Trigonal MgLa2ZrO6 from first principles

MgLa2ZrO6 was built from CaLa2HfO6 (R3) by replacing Hf by Ti, then replacing Ca by Mg, then replacing Ti by Zr.

How was it computed?
HSE06: hybrid DFT (our DFT code), gave the structure
r2SCAN: meta-GGA DFT (our DFT code), relaxed for itself
MACE-MPA-0: machine-learned potential, relaxed for itself

Computing times, on virtual CPUs of a shared AMD EPYC server
Method | k-points | One run
HSE06 (our DFT code) | 6×6×6 | 50 s on 4 CPUs
r2SCAN (our DFT code) | 6×6×6 | 41 s on 1 CPU
SCAN (VASP) | 6×6×6 | not given
B3LYP (our DFT code) | 3×3×3 | 31 s on 1 CPU
HSE06+BSE (VASP) | 5×5×5 | not given
MACE-MPA-0 | n/a | under 1 s on 1 CPU
One run is the wall time to compute the 10-atom cell from scratch, at fixed geometry with those k-points, plus any analysis of its bands, orbitals and charges, which differs between methods. Semilocal runs correct the energies, forces and stresses of B3LYP (our DFT code) for a coarse k-mesh, and a single run's time leaves them out. The time of a method with +BSE in its name includes its semilocal bands and screening, but not the run whose gap it borrows.

Where are the atoms?
The crystal is trigonal (R-3). Its primitive cell in fractional coordinates:
a, b, c = 5.666, 5.666, 5.666 Å; α, β, γ = 60.87°, 60.87°, 60.87°
O 0.1542 0.7442 0.3328
O 0.7442 0.3328 0.1542
O 0.3328 0.1542 0.7442
O 0.2419 0.6533 0.8319
O 0.6533 0.8319 0.2419
O 0.8319 0.2419 0.6533
Mg 0.993 0.993 0.993
La 0.7464 0.7464 0.7464
La 0.2397 0.2397 0.2397
Zr 0.493 0.493 0.493

La has 3 O at 2.36 Å; Mg has 6 O at 2.08 Å; Zr has 6 O at 2.08 Å.

What is known of its stability?
At 0 K, HSE06 finds it unstable, with imaginary vibration at the zone centre (down to 46i cm⁻¹).

What does the calculation predict?
Property | HSE06 | r2SCAN | MACE-MPA-0
Band gap (eV) | 6.11 | 4.76 | n/a
Formation energy (eV/atom) | −3.413 | −3.585 | −3.421
Volume per atom (Å³) | 13.12 | 13.19 | 13.54
Harmonic-mean electron mass (m_e) | n/a | 2.189 | n/a
Harmonic-mean hole mass (m_e) | n/a | 1.16 | n/a
Highest TO phonon at Γ (cm⁻¹) | 712 | 704 | 669

LDA in the program GPAW has no result, as it didn't converge within the allowed steps.